Relaxed structures: Y2Sc4InN7

One point defect at a time was put into Y2Sc4InN7: N vacancy (site 1 of 7); N vacancy (site 2 of 7); In-on-Y antisite (site 2 of 2). The perfect cell has 28 atoms. Its lattice was held, and the atoms relaxed.

Y2Sc4InN7 (Imm2), relaxed in r2SCAN:
{"group": "Imm2", "cell": {"a": 3.273, "b": 4.668, "c": 22.929}, "sites": [["In", "2a", 0, 0, 0.5757], ["N", "2b", 0, 0.5, 0.0011], ["N", "2b", 0, 0.5, 0.1484], ["N", "2b", 0, 0.5, 0.2842], ["N", "2b", 0, 0.5, 0.4235], ["N", "2b", 0, 0.5, 0.5781], ["N", "2b", 0, 0.5, 0.7141], ["N", "2b", 0, 0.5, 0.8502], ["Sc", "2a", 0, 0, 0.1467], ["Sc", "2a", 0, 0, 0.2832], ["Sc", "2a", 0, 0, 0.7146], ["Sc", "2a", 0, 0, 0.8521], ["Y", "2a", 0, 0, 0.0031], ["Y", "2a", 0, 0, 0.425]]}

Y2Sc4InN7 (Imm2), relaxed in PBEsol:
{"group": "Imm2", "cell": {"a": 3.254, "b": 4.636, "c": 22.777}, "sites": [["In", "2a", 0, 0, 0.5756], ["N", "2b", 0, 0.5, 0.0004], ["N", "2b", 0, 0.5, 0.1489], ["N", "2b", 0, 0.5, 0.2843], ["N", "2b", 0, 0.5, 0.4236], ["N", "2b", 0, 0.5, 0.5782], ["N", "2b", 0, 0.5, 0.7141], ["N", "2b", 0, 0.5, 0.85], ["Sc", "2a", 0, 0, 0.1469], ["Sc", "2a", 0, 0, 0.2832], ["Sc", "2a", 0, 0, 0.7147], ["Sc", "2a", 0, 0, 0.8522], ["Y", "2a", 0, 0, 0.003], ["Y", "2a", 0, 0, 0.4249]]}

A neutral N vacancy (site 1 of 7) in Y2Sc4InN7 (Imm2), 28-atom cell, relaxed in r2SCAN:
27
Lattice="3.2731 4.6678 0 3.2731 -4.6678 0 -1.6366 -2.3339 -11.4645" pbc="T T T"
Y 1.636 -2.258 -11.389
Y 1.637 2.258 -11.389
In 3.232 -4.668 -9.7
N 0 -2.334 -9.686
N 3.273 -2.334 -9.687
In 3.314 0 -9.7
Sc 1.637 -2.323 -8.081
N 1.637 0 -8.103
Sc 1.636 2.323 -8.081
N 1.637 -4.668 -8.012
N 0 -2.334 -6.555
N 3.273 -2.334 -6.555
Sc 3.268 -4.668 -6.529
Sc 3.278 0 -6.529
Sc 1.636 -2.332 -4.987
Sc 1.637 2.332 -4.987
N 1.637 0 -4.94
N 4.91 0 -4.934
Sc 3.272 -4.644 -3.405
N 3.273 -2.334 -3.426
Sc 3.274 -0.024 -3.405
N 3.273 2.334 -3.417
Y 1.599 -2.334 -1.803
Y 1.674 2.334 -1.803
N 1.637 0 -1.692
N 4.91 0 -1.692
N 3.273 2.334 -0.026

A neutral N vacancy (site 1 of 7) in Y2Sc4InN7 (Imm2), 28-atom cell, relaxed in PBEsol:
27
Lattice="3.2536 4.6359 0 3.2536 -4.6359 0 -1.6268 -2.3179 -11.3887" pbc="T T T"
Y 1.627 -2.242 -11.316
Y 1.627 2.242 -11.316
In 3.211 -4.636 -9.64
N 0 -2.318 -9.622
N 3.254 -2.318 -9.624
In 3.296 0 -9.64
Sc 1.627 -2.308 -8.025
N 1.627 0 -8.041
Sc 1.627 2.308 -8.025
N 1.627 -4.636 -7.945
Sc 3.25 -4.636 -6.484
N 0 -2.318 -6.511
N 3.254 -2.318 -6.512
Sc 3.257 0 -6.484
Sc 1.626 -2.316 -4.954
Sc 1.627 2.316 -4.954
N 1.627 0 -4.905
N 4.88 0 -4.898
Sc 3.252 -4.612 -3.383
N 3.254 -2.318 -3.407
Sc 3.255 -0.024 -3.383
N 3.254 2.318 -3.395
Y 1.591 -2.318 -1.792
Y 1.663 2.318 -1.792
N 1.627 0 -1.678
N 4.88 0 -1.678
N 3.254 2.318 -0.047

A neutral N vacancy (site 2 of 7) in Y2Sc4InN7 (Imm2), 28-atom cell, relaxed in r2SCAN:
27
Lattice="3.2731 4.6678 0 3.2731 -4.6678 0 -1.6366 -2.3339 -11.4645" pbc="T T T"
N 1.637 -4.668 -11.434
N 1.637 0 -11.434
In 3.273 -4.614 -9.732
N 0 -2.334 -9.666
In 3.274 -0.054 -9.732
N 1.637 -4.668 -8.057
N 1.637 0 -8.058
Sc 1.556 -2.334 -8.042
Sc 1.717 2.334 -8.042
N 0 -2.334 -6.576
N 3.273 -2.334 -6.605
Sc 3.274 -4.633 -6.533
Sc 3.273 -0.035 -6.533
Sc 1.635 -2.333 -4.947
N 1.637 0 -4.945
N 4.91 0 -4.945
Sc 1.638 2.333 -4.947
Sc 3.268 -4.666 -3.411
N 3.273 -2.334 -3.443
Sc 3.278 -0.001 -3.411
N 3.273 2.334 -3.443
Y 1.636 -2.34 -1.735
Y 4.91 -2.328 -1.735
N 1.637 0 -1.703
N 4.91 0 -1.722
Y 0.033 0 0
Y 3.241 0 0

A neutral N vacancy (site 2 of 7) in Y2Sc4InN7 (Imm2), 28-atom cell, relaxed in PBEsol:
27
Lattice="3.2536 4.6359 0 3.2536 -4.6359 0 -1.6268 -2.3179 -11.3887" pbc="T T T"
N 1.627 -4.636 -11.372
N 1.627 0 -11.371
In 3.253 -4.577 -9.669
In 3.254 -0.059 -9.669
N 0 -2.318 -9.602
N 1.627 -4.636 -7.995
Sc 1.547 -2.318 -7.987
N 1.627 0 -7.995
Sc 1.706 2.318 -7.987
N 3.254 -2.318 -6.562
Sc 3.254 -4.602 -6.487
N 0 -2.318 -6.532
Sc 3.253 -0.034 -6.487
Sc 1.626 -2.317 -4.914
N 1.627 0 -4.91
N 4.88 0 -4.91
Sc 1.628 2.317 -4.914
Sc 3.249 -4.634 -3.387
N 3.254 -2.318 -3.422
Sc 3.258 -0.002 -3.387
N 3.254 2.318 -3.423
Y 1.626 -2.324 -1.725
Y 4.881 -2.312 -1.725
N 1.627 0 -1.689
N 4.88 0 -1.709
Y 0.032 0 -0.003
Y 3.221 0 -0.003

A neutral In-on-Y antisite (site 2 of 2) in Y2Sc4InN7 (Imm2), 28-atom cell, relaxed in r2SCAN:
28
Lattice="3.2731 4.6678 0 3.2731 -4.6678 0 -1.6366 -2.3339 -11.4645" pbc="T T T"
N 1.622 -4.668 -11.434
Y 1.637 -2.334 -11.418
N 1.651 0 -11.434
Y 1.637 2.334 -11.419
In 3.273 0 -9.751
N 0 -2.321 -9.683
N 3.273 -2.347 -9.683
In 0 0 -9.709
N 1.634 -4.667 -8.058
Sc 1.637 -2.334 -8.101
N 1.639 -0.001 -8.058
Sc 1.637 2.334 -8.105
N -0.004 -2.333 -6.552
N 3.277 -2.335 -6.552
Sc 0 0 -6.537
Sc 3.273 0 -6.546
Sc 1.637 2.334 -4.965
Sc 1.637 -2.334 -4.945
N 1.636 -0.007 -4.936
N 4.91 0.007 -4.936
N 3.28 -2.334 -3.435
Sc 0 0 -3.379
Sc 3.273 0 -3.38
N 3.266 2.334 -3.435
N 1.636 0.002 -1.76
N 4.91 -0.002 -1.76
In 1.637 -2.334 -1.747
Y 1.637 2.334 -1.712

A neutral In-on-Y antisite (site 2 of 2) in Y2Sc4InN7 (Imm2), 28-atom cell, relaxed in PBEsol:
28
Lattice="3.2536 4.6359 0 3.2536 -4.6359 0 -1.6268 -2.3179 -11.3887" pbc="T T T"
N 1.615 -4.636 -11.368
N 1.638 0 -11.368
Y 1.627 -2.318 -11.341
Y 1.627 2.318 -11.342
In 3.254 0 -9.686
N 0 -2.306 -9.619
N 3.253 -2.33 -9.619
In 0 0 -9.643
N 1.624 -4.636 -7.991
Sc 1.627 -2.318 -8.042
N 1.629 0 -7.991
Sc 1.627 2.318 -8.045
N -0.003 -2.317 -6.512
N 3.257 -2.319 -6.512
Sc 0 0 -6.491
Sc 3.254 0 -6.499
Sc 1.627 -2.318 -4.913
N 1.627 -0.01 -4.9
N 4.881 0.01 -4.9
Sc 1.627 2.318 -4.929
N 3.266 -2.318 -3.424
Sc 0 0 -3.358
Sc 3.254 0 -3.359
N 3.241 2.318 -3.424
In 1.627 -2.318 -1.742
N 1.627 0.011 -1.749
N 4.881 -0.011 -1.749
Y 1.627 2.318 -1.7
